Relaxed structures: CsCaYTe3

In CsCaYTe3, one Te atom in 18 (4-fold site) was replaced by S or Bi. All runs used one cell of 36 atoms, in which the atoms and the lattice relaxed.

S substituting for Te (4-fold site) in CsCaYTe3 (Cmcm), 1 in 18, relaxed in PBE (VASP):
{"group": "Amm2", "cell": {"a": 12.052, "b": 14.383, "c": 17.333}, "sites": [["Ca", "2a", 0, 0, 0.7989], ["Ca", "2b", 0.5, 0, 0.8679], ["Ca", "4d", 0, 0.16, 0.2951], ["Ca", "4e", 0.5, 0.168, 0.3626], ["Cs", "2a", 0, 0, 0.0713], ["Cs", "2b", 0.5, 0, 0.5841], ["Cs", "4d", 0, 0.1663, 0.5758], ["Cs", "4e", 0.5, 0.1629, 0.0916], ["S", "2b", 0.5, 0, 0.3016], ["Te", "2a", 0, 0, 0.4018], ["Te", "4c", 0.2141, 0, 0.7137], ["Te", "4c", 0.2834, 0, 0.9501], ["Te", "4d", 0, 0.1711, 0.8948], ["Te", "4e", 0.5, 0.1635, 0.7639], ["Te", "8f", 0.2215, 0.1618, 0.2167], ["Te", "8f", 0.2883, 0.1705, 0.4525], ["Y", "4c", 0.2636, 0, 0.3379], ["Y", "8f", 0.2502, 0.1671, 0.8317]]}

Bi substituting for Te (4-fold site) in CsCaYTe3 (Cmcm), 1 in 18, spin-polarized, relaxed in PBE (VASP):
{"group": "Amm2", "cell": {"a": 12.272, "b": 14.203, "c": 17.566}, "sites": [["Bi", "2b", 0.5, 0, 0.2547], ["Ca", "2a", 0, 0, 0.794], ["Ca", "2b", 0.5, 0, 0.8662], ["Ca", "4d", 0, 0.1675, 0.2937], ["Ca", "4e", 0.5, 0.1565, 0.3767], ["Cs", "2a", 0, 0, 0.0726], ["Cs", "2b", 0.5, 0, 0.6005], ["Cs", "4d", 0, 0.166, 0.5723], ["Cs", "4e", 0.5, 0.1706, 0.0837], ["Te", "2a", 0, 0, 0.3955], ["Te", "4c", 0.2175, 0, 0.718], ["Te", "4c", 0.2888, 0, 0.9512], ["Te", "4d", 0, 0.1664, 0.8969], ["Te", "4e", 0.5, 0.1756, 0.7733], ["Te", "8f", 0.2163, 0.1672, 0.2162], ["Te", "8f", 0.2836, 0.1658, 0.4528], ["Y", "4c", 0.2479, 0, 0.3334], ["Y", "8f", 0.2512, 0.168, 0.8354]]}
